Crystal record: MnNiAl (P4/nmm)

This crystal was derived from MnFeAl (P4/nmm) by replacing Fe by Ni.

We optimised the atoms and lattice with plane-wave PBEsol in our DFT code, keeping the symmetry. For comparison we relaxed it with the hybrid HSE06 (our DFT code), the machine-learned potential PET-OMat-S and rMS-RPBEl (VASP).

Computing times, on virtual CPUs of a shared AMD EPYC server
Method | k-points | One run
PBEsol (our DFT code) | 13×13×4 | 28 s on 1 CPU
rMS-RPBEl (VASP) | 13×13×4 | not given
r2SCAN (our DFT code) | 13×13×4 | 24 s on 1 CPU
HSE06 (our DFT code) | 11×11×3 | 77 s on 2 CPUs
PET-OMat-S | n/a | under 1 s on 1 CPU
One run is the wall time to compute the 6-atom cell from scratch, at fixed geometry with those k-points, plus any analysis of its bands, orbitals and charges, which differs between methods.

The properties listed below are for a state with no moment on Mn or Ni. The formation energy's elemental references include antiferromagnetic fcc Mn. HSE06 tends to make a metal's bands too wide and its moments too large, so a GGA is often nearer to measurement. rMS-RPBEl is a regularised meta-GGA “made simple”, meant for molecules on metals. The density of states is a broadened average over interpolated bands, and can be 20% or more from the value at the Fermi level itself.

The crystal is tetragonal (P4/nmm). Its primitive cell in POSCAR format:
MnNiAl
1.0
2.7769 0 0
0 2.7769 0
0 0 8.7578
Al Mn Ni
2 2 2
Direct
0.5 0 0.7447
0 0.5 0.2553
0.5 0 0.0711
0 0.5 0.9289
0.5 0 0.4132
0 0.5 0.5868

At 0 K, PBEsol finds no imaginary vibration at the zone centre.

Property | PBEsol | HSE06 | PET-OMat-S | rMS-RPBEl
Formation energy (eV/atom) | −0.361 | 0.296 | −0.359 | −0.285
Volume per atom (Å³) | 11.26 | 11.32 | 11.58 | 11.44
Bulk modulus (GPa) | 204 | 191 | 177 | n/a
Density of states at E_F (states/eV per atom) | 0.85 | 0.48 | n/a | 0.88
Shear modulus (GPa) | 103 | 99 | 89 | n/a
Debye temperature from elasticity (K) | 572 | 559 | 535 | n/a
Highest phonon at Γ (cm⁻¹) | 355 | 358 | 351 | n/a

It has no band gap in PBEsol, and the states at the Fermi level are mainly Mn d and Ni d. It has none in HSE06 either.